Relaxed structures: MgZn3O4

The amount of N in MgZn3O4 was varied, by putting it in place of one O atom (site 4 of 8) in cells of 32 and 16 atoms. In each cell the atoms and the lattice relaxed.

MgZn3O4 (Pm), relaxed in PBE (VASP):
{"group": "Pm", "cell": {"a": 5.684, "b": 3.296, "c": 10.54, "beta": 90.1}, "sites": [["Mg", "1b", 0.1712, 0.5, 0.9989], ["Mg", "1b", 0.8312, 0.5, 0.2486], ["O", "1a", 0.3316, 0, 0.9415], ["O", "1a", 0.3319, 0, 0.4399], ["O", "1a", 0.6681, 0, 0.6904], ["O", "1a", 0.6686, 0, 0.1915], ["O", "1b", 0.1628, 0.5, 0.1879], ["O", "1b", 0.1673, 0.5, 0.6915], ["O", "1b", 0.8323, 0.5, 0.4378], ["O", "1b", 0.8369, 0.5, 0.9426], ["Zn", "1a", 0.3321, 0, 0.2482], ["Zn", "1a", 0.335, 0, 0.7508], ["Zn", "1a", 0.6656, 0, 0.0003], ["Zn", "1a", 0.6675, 0, 0.4995], ["Zn", "1b", 0.1652, 0.5, 0.5002], ["Zn", "1b", 0.8327, 0.5, 0.7516]]}

MgZn3O4 (Pm), relaxed in SCAN (GPAW):
{"group": "Pm", "cell": {"a": 5.602, "b": 3.246, "c": 10.337, "beta": 90.06}, "sites": [["Mg", "1b", 0.1712, 0.5, 0.9971], ["Mg", "1b", 0.8313, 0.5, 0.2483], ["O", "1a", 0.333, 0, 0.4414], ["O", "1a", 0.3336, 0, 0.9404], ["O", "1a", 0.6666, 0, 0.1919], ["O", "1a", 0.6675, 0, 0.6914], ["O", "1b", 0.1641, 0.5, 0.1878], ["O", "1b", 0.1661, 0.5, 0.6923], ["O", "1b", 0.8339, 0.5, 0.4394], ["O", "1b", 0.8354, 0.5, 0.9424], ["Zn", "1a", 0.3313, 0, 0.2485], ["Zn", "1a", 0.3343, 0, 0.7495], ["Zn", "1a", 0.6655, 0, 0.9998], ["Zn", "1a", 0.6684, 0, 0.4997], ["Zn", "1b", 0.1662, 0.5, 0.5004], ["Zn", "1b", 0.8315, 0.5, 0.751]]}

N substituting for O (site 4 of 8) in MgZn3O4 (Pm), 6.25% N, spin-polarized, relaxed in PBE (VASP):
32
Lattice="-5.6641 3.2879 0.0019 5.6641 3.2879 -0.0019 0.0036 3.2879 -10.5922" pbc="T T T"
Zn -1.885 6.575 -10.579
Zn 3.779 6.577 -10.581
O 0.924 4.932 -8.61
O -1.869 6.577 -8.566
O 3.795 6.574 -8.568
O 0.923 8.22 -8.616
Mg -0.952 4.932 -7.958
Zn -3.782 6.576 -7.969
Zn 1.882 6.576 -7.971
Mg -0.95 8.22 -7.948
O 1.88 3.287 -5.957
O -0.954 4.932 -5.971
O 1.88 6.577 -5.957
O 4.716 4.932 -5.945
Zn -1.89 3.295 -5.301
Zn -4.716 4.932 -5.291
Zn -1.89 6.569 -5.301
Zn 0.932 4.932 -5.236
O 0.961 1.644 -3.264
O -1.886 3.297 -3.275
O 3.778 3.278 -3.277
N 0.949 4.932 -3.283
Zn -0.947 1.644 -2.635
Zn -3.789 3.249 -2.628
Zn 1.875 3.327 -2.63
Zn -0.908 4.932 -2.627
O -0.921 1.644 -0.624
O -3.777 3.296 -0.613
O 1.887 3.28 -0.615
O -0.932 4.932 -0.611
Mg 0.97 1.644 -0.006
Mg 0.971 4.932 -0.02

N substituting for O (site 4 of 8) in MgZn3O4 (Pm), 12.5% N, relaxed in PBE (VASP):
16
Lattice="0 -3.2513 0 -5.7008 0 0.0061 0.0113 0 -10.6229" pbc="T T T"
Zn -1.896 0 -10.602
O -4.779 -1.626 -8.642
O -1.888 0 -8.59
Mg -0.947 -1.626 -7.971
Zn -3.799 0 -7.994
O -0.941 -1.626 -5.978
O -3.796 0 -5.985
Zn -4.743 -1.626 -5.252
Zn -1.901 0 -5.311
N -4.749 -1.626 -3.284
O -1.908 0 -3.278
Zn -0.909 -1.626 -2.646
Zn -3.801 0 -2.623
O -0.935 -1.626 -0.618
O -3.791 0 -0.61
Mg -4.739 -1.626 -0.012

N substituting for O (site 4 of 8) in MgZn3O4 (Pm), 12.5% N, relaxed in SCAN (GPAW):
16
Lattice="0 -3.1946 0 -5.619 0 0.0042 0.0078 0 -10.4507" pbc="T T T"
Zn -1.866 0 -10.437
O -4.704 -1.597 -8.492
O -1.873 0 -8.462
Zn -3.743 0 -7.856
Mg -0.937 -1.597 -7.841
O -0.936 -1.597 -5.874
O -3.746 0 -5.881
Zn -4.684 -1.597 -5.175
Zn -1.884 0 -5.22
N -4.682 -1.597 -3.23
O -1.886 0 -3.223
Zn -0.903 -1.597 -2.608
Zn -3.745 0 -2.585
O -0.919 -1.597 -0.616
O -3.72 0 -0.611
Mg -4.665 -1.597 -0.013
